Relaxed structures: Ga3AlSb4

In Ga3AlSb4, every Ga atom was replaced by B or In. Each began in the structure of Ga3AlSb4, and the atoms and the lattice relaxed within its symmetry.

B3AlSb4 (Amm2), relaxed in r2SCAN (VASP):
{"group": "Amm2", "cell": {"a": 3.871, "b": 7.827, "c": 11.107}, "sites": [["Al", "2a", 0, 0, 0.9988], ["B", "2a", 0, 0, 0.4979], ["B", "4e", 0.5, 0.2476, 0.2506], ["Sb", "2b", 0.5, 0, 0.1432], ["Sb", "2b", 0.5, 0, 0.624], ["Sb", "4d", 0, 0.234, 0.3674]]}

B3AlSb4 (Amm2), relaxed in PBEsol (VASP):
{"group": "Amm2", "cell": {"a": 3.842, "b": 7.792, "c": 11.066}, "sites": [["Al", "2a", 0, 0, 0.9979], ["B", "2a", 0, 0, 0.4983], ["B", "4e", 0.5, 0.2487, 0.2504], ["Sb", "2b", 0.5, 0, 0.1444], ["Sb", "2b", 0.5, 0, 0.6245], ["Sb", "4d", 0, 0.233, 0.3671]]}

In3AlSb4 (Amm2), held on the lattice of Ga3AlSb4, relaxed in r2SCAN (VASP):
{"group": "Amm2", "cell": {"a": 4.349, "b": 8.698, "c": 12.284}, "sites": [["Al", "2a", 0, 0, 0.0013], ["In", "2a", 0, 0, 0.4983], ["In", "4e", 0.5, 0.247, 0.2501], ["Sb", "2b", 0.5, 0, 0.1157], ["Sb", "2b", 0.5, 0, 0.6254], ["Sb", "4d", 0, 0.24, 0.8795]]}

In3AlSb4 (Amm2), held on the lattice of Ga3AlSb4, relaxed in PBEsol (VASP):
{"group": "Amm2", "cell": {"a": 4.337, "b": 8.67, "c": 12.23}, "sites": [["Al", "2a", 0, 0, 0.0067], ["In", "2a", 0, 0, 0.4926], ["In", "4e", 0.5, 0.2473, 0.7502], ["Sb", "2b", 0.5, 0, 0.1212], ["Sb", "2b", 0.5, 0, 0.62], ["Sb", "4d", 0, 0.2351, 0.8795]]}
